Relaxed structures: Ba4Mg3Cd

Superlattices of Ba4Mg3Cd and Ca4Mg3Cd were built with (110) interfaces. Each has n planes of Ba and then n of Ca, and n was varied. Each stands free: its atoms and lattice relaxed, so the two kinds of layer share one in-plane lattice. The two pure crystals are given unstrained, in the same structure.

Ba4Mg3Cd (Im-3m), relaxed in r2SCAN:
{"group": "Im-3m", "cell": {"a": 8.682}, "sites": [["Ba", "8c", 0.25, 0.25, 0.25], ["Cd", "2a", 0, 0, 0], ["Mg", "6b", 0, 0, 0.5]]}

Ba4Mg3Cd (Im-3m), relaxed in r2SCAN+SOC:
{"group": "Im-3m", "cell": {"a": 8.679}, "sites": [["Ba", "8c", 0.25, 0.25, 0.25], ["Cd", "2a", 0, 0, 0], ["Mg", "6b", 0, 0, 0.5]]}

Ba2Ca2Mg3Cd (Fmmm), 1 + 1 superlattice, relaxed in PBEsol:
{"group": "Fmmm", "cell": {"a": 7.924, "b": 11.607, "c": 11.66}, "sites": [["Ba", "8e", 0.25, 0.25, 0], ["Ca", "8d", 0.25, 0, 0.25], ["Cd", "4a", 0, 0, 0], ["Mg", "4b", 0, 0, 0.5], ["Mg", "8c", 0, 0.25, 0.25]]}

Ba2Ca2Mg3Cd (Fmmm), 1 + 1 superlattice, relaxed in r2SCAN+SOC:
{"group": "Fmmm", "cell": {"a": 7.985, "b": 11.863, "c": 11.923}, "sites": [["Ba", "8e", 0.25, 0.25, 0], ["Ca", "8d", 0.25, 0, 0.25], ["Cd", "4b", 0, 0, 0.5], ["Mg", "4a", 0, 0, 0], ["Mg", "8c", 0, 0.25, 0.25]]}

Ba2Ca2Mg3Cd (Fmmm), 1 + 1 superlattice, relaxed in HSE06:
{"group": "Fmmm", "cell": {"a": 8.139, "b": 11.868, "c": 11.917}, "sites": [["Ba", "8e", 0.25, 0.25, 0], ["Ca", "8d", 0.25, 0, 0.25], ["Cd", "4b", 0, 0, 0.5], ["Mg", "4a", 0, 0, 0], ["Mg", "8c", 0, 0.25, 0.25]]}

Ba2Ca2Mg3Cd (Cmm2), 2 + 2 superlattice, relaxed in PBEsol:
{"group": "Cmm2", "cell": {"a": 8.073, "b": 11.416, "c": 11.572}, "sites": [["Ba", "4c", 0.25, 0.25, 0.0092], ["Ba", "4d", 0.2465, 0.5, 0.2414], ["Ca", "4c", 0.25, 0.25, 0.5136], ["Ca", "4d", 0.2487, 0, 0.736], ["Cd", "2a", 0, 0, 0.9633], ["Cd", "2b", 0, 0.5, 0.5032], ["Mg", "2a", 0, 0, 0.4985], ["Mg", "2b", 0, 0.5, 0.9643], ["Mg", "4e", 0, 0.248, 0.2848], ["Mg", "4e", 0, 0.2503, 0.7502]]}

Ba2Ca2Mg3Cd (Cmm2), 2 + 2 superlattice, relaxed in r2SCAN+SOC:
{"group": "Cmm2", "cell": {"a": 8.252, "b": 11.536, "c": 11.797}, "sites": [["Ba", "4c", 0.25, 0.25, 0.9899], ["Ba", "4d", 0.2442, 0.5, 0.7595], ["Ca", "4c", 0.25, 0.25, 0.4848], ["Ca", "4d", 0.2464, 0, 0.2654], ["Cd", "2a", 0, 0, 0.0411], ["Cd", "2b", 0, 0.5, 0.4957], ["Mg", "2a", 0, 0, 0.5033], ["Mg", "2b", 0, 0.5, 0.043], ["Mg", "4e", 0, 0.2462, 0.7095], ["Mg", "4e", 0, 0.2521, 0.2495]]}

Ba2Ca2Mg3Cd (Cmm2), 2 + 2 superlattice, relaxed in HSE06:
{"group": "Cmm2", "cell": {"a": 8.352, "b": 11.628, "c": 11.788}, "sites": [["Ba", "4c", 0.25, 0.25, 0.0073], ["Ba", "4d", 0.2462, 0.5, 0.2431], ["Ca", "4c", 0.25, 0.25, 0.5125], ["Ca", "4d", 0.2473, 0, 0.7375], ["Cd", "2a", 0, 0, 0.9653], ["Cd", "2b", 0, 0.5, 0.5053], ["Mg", "2a", 0, 0, 0.5], ["Mg", "2b", 0, 0.5, 0.9632], ["Mg", "4e", 0, 0.2474, 0.285], ["Mg", "4e", 0, 0.2519, 0.7478]]}

Ca4Mg3Cd (Im-3m), relaxed in PBEsol:
{"group": "Im-3m", "cell": {"a": 7.761}, "sites": [["Ca", "8c", 0.25, 0.25, 0.25], ["Cd", "2a", 0, 0, 0], ["Mg", "6b", 0, 0, 0.5]]}

Ca4Mg3Cd (Im-3m), relaxed in r2SCAN+SOC:
{"group": "Im-3m", "cell": {"a": 7.854}, "sites": [["Ca", "8c", 0.25, 0.25, 0.25], ["Cd", "2a", 0, 0, 0], ["Mg", "6b", 0, 0, 0.5]]}

Ca4Mg3Cd (Im-3m), relaxed in HSE06:
{"group": "Im-3m", "cell": {"a": 7.903}, "sites": [["Ca", "8c", 0.25, 0.25, 0.25], ["Cd", "2a", 0, 0, 0], ["Mg", "6b", 0, 0, 0.5]]}
